Nb4B2SnSe (P-6m2)

This crystal was derived from Nb4B2SnS (P-6m2) by replacing S by Se.

We optimised the atoms and lattice with plane-wave r2SCAN in VASP, keeping the symmetry. We then ran RPA@r2SCAN (VASP) on the result. For comparison we relaxed it with PBEsol (GPAW) and the machine-learned potential MACE-MPA-0.

Computing times, on virtual CPUs of a shared AMD EPYC server
Method | k-points | One run
r2SCAN (VASP) | 12×12×3 | not given
r2SCAN (GPAW) | 12×12×3 | 98 s on 8 CPUs
PBEsol (GPAW) | 12×12×3 | 1.7 min on 6 CPUs
LAK (VASP) | 12×12×3 | not given
MS-PBEl (VASP) | 12×12×3 | not given
RPA@r2SCAN (VASP) | n/a | not given
MACE-MPA-0 | n/a | under 1 s on 1 CPU
One run is the wall time to compute the 8-atom cell from scratch, at fixed geometry with those k-points, plus any analysis of its bands, orbitals and charges, which differs between methods. The RPA's time for a cell covers about twenty starts of its program, on the primitive cell and several k-meshes, which count as one run.

The RPA's numerical error is about 5 meV per atom in a crystal with a clear gap and 15 in one without, or at times three times that, so it doesn't resolve smaller differences. The density of states is a broadened average over interpolated bands, and can be 20% or more from the value at the Fermi level itself.

{"space_group": "P-6m2 (No. 187)", "abc_angstrom": [3.373, 3.373, 12.861], "angles": [90, 90, 120], "sites": [["B", "2h", 0.3333, 0.6667, 0.2639], ["Se", "1b", 0, 0, 0.5], ["Nb", "2i", 0.6667, 0.3333, 0.3562], ["Nb", "2g", 0, 0, 0.1748], ["Sn", "1e", 0.6667, 0.3333, 0]]}

Property | Method and value
Formation energy (eV/atom) | r2SCAN gives −0.674, PBEsol gives −0.665, RPA@r2SCAN gives −0.680, MACE-MPA-0 gives −0.568
Volume per atom (Å³) | r2SCAN gives 15.84, PBEsol gives 15.39, MACE-MPA-0 gives 15.73
Bulk modulus (GPa) | MACE-MPA-0 gives 143
Density of states at E_F (states/eV per atom) | r2SCAN gives 0.36, PBEsol gives 0.40

It has no band gap in r2SCAN, and the states at the Fermi level are mainly Nb d.

At 0 K, MACE-MPA-0 finds no imaginary vibration in a supercell of 32 atoms.